Relaxed structures: V2MnCoSb2

In V2MnCoSb2, every Sb atom was replaced by P, As or Bi. Each began in the structure of V2MnCoSb2, and the atoms and the lattice relaxed within its symmetry.

V2MnCoBi2 (R3m), held on the lattice of V2MnCoSb2, relaxed in PBE:
{"group": "R3m", "cell": {"a": 4.136, "c": 19.935}, "sites": [["Bi", "3a", 0, 0, 0.25], ["Bi", "3a", 0, 0, 0.7512], ["Co", "3a", 0, 0, 0.6256], ["Mn", "3a", 0, 0, 0.1222], ["V", "3a", 0, 0, 0.0027], ["V", "3a", 0, 0, 0.4984]]}
